Relaxed structures: MgTiN2

Films of MgTiN2 with (10-10) faces were cut to different thicknesses. Each has the bulk's composition, and bare surfaces. Indices refer to the conventional cell of the ordered crystal (R-3m). On the cubic axes of the simpler crystal in which Mg and Ti aren't told apart, (10-10) is of the type {211}. The in-plane lattice was held at the bulk's, and all atoms relaxed.

The (10-10) surface of MgTiN2 (R-3m), 3.5 Å film, relaxed in r2SCAN:
16
Lattice="3.0103 0 0 0 14.9377 0 0 0 15.5972" pbc="T T F"
N 1.505 13.323 6.26
Mg 1.505 0.34 6.652
N 0 2.156 6.654
Mg 1.505 9.596 6.788
Ti 1.505 3.377 6.945
Ti 0 12.886 7.337
N 1.505 5.12 7.425
N 0 8.537 7.543
N 1.505 11.38 8.055
N 0 14.797 8.172
Ti 1.505 7.031 8.261
Ti 0 1.602 8.652
Mg 0 10.321 8.809
N 1.505 2.823 8.943
Mg 0 4.639 8.945
N 0 6.594 9.337

The (10-10) surface of MgTiN2 (R-3m), 3.5 Å film, relaxed in PBEsol:
16
Lattice="2.999 0 0 0 14.9019 0 0 0 15.5972" pbc="T T F"
N 1.5 13.26 6.317
Mg 1.5 0.326 6.677
N 0 2.132 6.665
Mg 1.5 9.621 6.762
Ti 1.5 3.358 6.943
N 1.5 5.117 7.391
Ti 0 12.844 7.406
N 0 8.515 7.493
N 1.5 11.354 8.104
Ti 1.5 7.025 8.191
N 0 14.753 8.206
Ti 0 1.61 8.654
Mg 0 10.249 8.835
N 1.5 2.836 8.933
Mg 0 4.642 8.92
N 0 6.61 9.28

The (10-10) surface of MgTiN2 (R-3m), 3.5 Å film, relaxed in r2SCAN+D3(BJ):
16
Lattice="2.9973 0 0 0 14.859 0 0 0 15.5972" pbc="T T F"
N 1.499 13.232 6.285
Mg 1.499 0.33 6.662
N 0 2.126 6.654
Mg 1.499 9.58 6.771
Ti 1.499 3.355 6.934
N 1.499 5.099 7.4
Ti 0 12.805 7.374
N 0 8.499 7.504
N 1.499 11.313 8.094
Ti 1.499 7.007 8.223
N 0 14.713 8.197
Ti 0 1.598 8.664
Mg 0 10.232 8.826
N 1.499 2.827 8.943
Mg 0 4.623 8.935
N 0 6.58 9.313

The (10-10) surface of MgTiN2 (R-3m), 4.3 Å film, relaxed in r2SCAN:
20
Lattice="3.0103 0 0 0 14.9377 0 0 0 16.463" pbc="T T F"
Mg 1.505 9.028 6.193
N 1.505 7.024 6.269
Mg 0 5.649 6.442
Ti 1.505 2.245 6.622
N 1.505 11.044 6.604
N 1.505 3.965 6.961
N 0 1.295 7.352
Ti 0 10.86 7.707
N 0 8.924 7.816
Mg 1.505 0 8.231
Ti 1.505 7.469 8.231
N 0 6.013 8.647
Ti 0 4.077 8.756
N 0 13.642 9.111
N 1.505 10.972 9.502
Ti 1.505 12.692 9.841
N 1.505 3.893 9.859
Mg 0 9.289 10.021
N 1.505 7.914 10.194
Mg 1.505 5.91 10.27

The (10-10) surface of MgTiN2 (R-3m), 4.3 Å film, relaxed in PBEsol:
20
Lattice="2.999 0 0 0 14.9019 0 0 0 16.463" pbc="T T F"
Mg 1.5 9.032 6.198
N 1.5 7.029 6.265
Mg 0 5.647 6.421
Ti 1.5 2.246 6.63
N 1.5 11.036 6.642
N 1.5 3.976 6.949
N 0 1.305 7.364
Ti 0 10.837 7.75
N 0 8.898 7.838
Mg 1.5 0 8.231
Ti 1.5 7.451 8.231
N 0 6.003 8.624
Ti 0 4.065 8.713
N 0 13.597 9.099
N 1.5 10.926 9.514
N 1.5 3.866 9.821
Ti 1.5 12.656 9.833
Mg 0 9.255 10.042
N 1.5 7.873 10.198
Mg 1.5 5.87 10.265

The (10-10) surface of MgTiN2 (R-3m), 4.3 Å film, relaxed in r2SCAN+D3(BJ):
20
Lattice="2.9973 0 0 0 14.859 0 0 0 16.463" pbc="T T F"
Mg 1.499 9.009 6.213
N 1.499 7.005 6.264
Mg 0 5.624 6.426
Ti 1.499 2.223 6.589
N 1.499 11.023 6.637
N 1.499 3.943 6.926
N 0 1.285 7.339
Ti 0 10.829 7.743
N 0 8.89 7.832
Mg 1.499 0 8.231
Ti 1.499 7.43 8.231
N 0 5.969 8.631
Ti 0 4.03 8.72
N 0 13.574 9.124
N 1.499 10.916 9.537
N 1.499 3.836 9.826
Ti 1.499 12.636 9.874
Mg 0 9.235 10.036
N 1.499 7.854 10.199
Mg 1.499 5.85 10.25

The (10-10) surface of MgTiN2 (R-3m), 5.2 Å film, relaxed in r2SCAN:
24
Lattice="3.0103 0 0 0 14.9377 0 0 0 17.3287" pbc="T T F"
Ti 1.505 2.052 5.661
N 0 1.006 6.085
N 1.505 11.282 6.522
N 1.505 3.387 6.823
Mg 1.505 9.445 7.263
Mg 0 4.964 7.408
Mg 1.505 14.734 7.359
Ti 0 11.828 7.544
N 1.505 6.142 7.962
N 0 13.606 8.168
Ti 0 2.461 8.279
N 0 8.671 8.387
N 1.505 1.288 8.942
Ti 1.505 7.498 9.05
N 1.505 11.29 9.161
N 0 3.816 9.367
Ti 1.505 13.068 9.785
Mg 1.505 4.994 9.921
Mg 0 10.162 9.969
Mg 0 0.514 10.066
N 0 6.572 10.506
N 0 13.615 10.807
N 1.505 8.953 11.244
Ti 0 7.907 11.667

The (10-10) surface of MgTiN2 (R-3m), 5.2 Å film, relaxed in PBEsol:
24
Lattice="2.999 0 0 0 14.9019 0 0 0 17.3287" pbc="T T F"
Ti 1.5 2.061 5.635
N 0 1.017 6.079
N 1.5 11.182 6.546
N 1.5 3.387 6.813
Mg 1.5 9.329 7.221
Mg 1.5 14.692 7.309
Mg 0 4.958 7.407
Ti 0 11.729 7.59
N 1.5 6.154 7.979
N 0 13.536 8.115
Ti 0 2.437 8.219
N 0 8.657 8.432
N 1.5 1.278 8.897
Ti 1.5 7.498 9.11
N 1.5 11.301 9.214
N 0 3.78 9.35
Ti 1.5 13.107 9.739
Mg 1.5 4.976 9.921
Mg 0 10.144 10.02
Mg 0 0.606 10.108
N 0 6.548 10.516
N 0 13.654 10.782
N 1.5 8.918 11.25
Ti 0 7.874 11.694

The (10-10) surface of MgTiN2 (R-3m), 5.2 Å film, relaxed in r2SCAN+D3(BJ):
24
Lattice="2.9973 0 0 0 14.859 0 0 0 17.3287" pbc="T T F"
Ti 1.499 2.065 5.627
N 0 1.015 6.063
N 1.499 11.112 6.551
N 1.499 3.383 6.812
Mg 1.499 9.255 7.181
Mg 1.499 14.645 7.297
Mg 0 4.952 7.407
Ti 0 11.667 7.597
N 1.499 6.139 7.962
N 0 13.483 8.077
Ti 0 2.436 8.237
N 0 8.648 8.42
N 1.499 1.258 8.908
Ti 1.499 7.47 9.092
N 1.499 11.282 9.251
N 0 3.767 9.367
Ti 1.499 13.098 9.732
Mg 1.499 4.954 9.922
Mg 0 10.12 10.032
Mg 0 0.651 10.148
N 0 6.523 10.517
N 0 13.653 10.778
N 1.499 8.891 11.265
Ti 0 7.841 11.702

The (10-10) surface of MgTiN2 (R-3m), 6.1 Å film, relaxed in r2SCAN:
28
Lattice="3.0103 0 0 0 14.9377 0 0 0 18.1945" pbc="T T F"
N 1.505 6.04 6.524
Ti 1.505 2.342 6.688
Mg 1.505 9.722 6.663
N 1.505 13.372 6.663
Mg 0 5.007 7.275
N 0 8.596 7.294
N 0 1.365 7.365
Ti 0 12.516 7.53
Ti 1.505 7.268 7.808
N 1.505 3.538 8.125
N 1.505 11.179 8.054
Mg 1.505 14.784 8.19
N 0 6.282 9.036
Ti 0 2.49 9.097
Mg 0 9.958 9.097
N 0 13.635 9.158
Mg 1.505 5.133 10.004
N 1.505 1.441 10.07
N 1.505 8.738 10.14
Ti 1.505 12.649 10.386
Ti 0 7.401 10.664
N 0 3.614 10.829
N 0 11.321 10.9
Mg 0 14.91 10.92
Ti 1.505 2.637 11.506
N 1.505 6.545 11.531
Mg 1.505 10.195 11.531
N 1.505 13.877 11.671

The (10-10) surface of MgTiN2 (R-3m), 6.1 Å film, relaxed in PBEsol:
28
Lattice="2.999 0 0 0 14.9019 0 0 0 18.1945" pbc="T T F"
N 1.5 6.067 6.509
Ti 1.5 2.322 6.712
Mg 1.5 9.726 6.664
N 1.5 13.362 6.683
Mg 0 4.997 7.247
N 0 8.589 7.305
N 0 1.356 7.371
Ti 0 12.504 7.541
Ti 1.5 7.274 7.827
N 1.5 3.546 8.125
N 1.5 11.171 8.077
Mg 1.5 14.768 8.229
N 0 6.278 9.02
Ti 0 2.484 9.097
Mg 0 9.935 9.097
N 0 13.592 9.175
Mg 1.5 5.101 9.965
N 1.5 1.421 10.07
N 1.5 8.699 10.118
Ti 1.5 12.595 10.368
Ti 0 7.366 10.653
N 0 3.611 10.824
N 0 11.281 10.889
Mg 0 14.872 10.947
Ti 1.5 2.645 11.483
N 1.5 6.507 11.512
Mg 1.5 10.143 11.53
N 1.5 13.802 11.685

The (10-10) surface of MgTiN2 (R-3m), 6.1 Å film, relaxed in r2SCAN+D3(BJ):
28
Lattice="2.9973 0 0 0 14.859 0 0 0 18.1945" pbc="T T F"
N 1.499 6.012 6.512
Ti 1.499 2.333 6.686
Mg 1.499 9.685 6.666
N 1.499 13.32 6.665
Mg 0 4.975 7.275
N 0 8.558 7.297
N 0 1.356 7.367
Ti 0 12.461 7.534
Ti 1.499 7.235 7.809
N 1.499 3.527 8.129
N 1.499 11.127 8.067
Mg 1.499 14.719 8.203
N 0 6.244 9.03
Ti 0 2.477 9.097
Mg 0 9.906 9.097
N 0 13.568 9.165
Mg 1.499 5.093 9.992
N 1.499 1.426 10.066
N 1.499 8.686 10.127
Ti 1.499 12.577 10.385
Ti 0 7.351 10.661
N 0 3.597 10.827
N 0 11.254 10.897
Mg 0 14.837 10.92
Ti 1.499 2.62 11.508
N 1.499 6.492 11.529
Mg 1.499 10.127 11.528
N 1.499 13.8 11.682
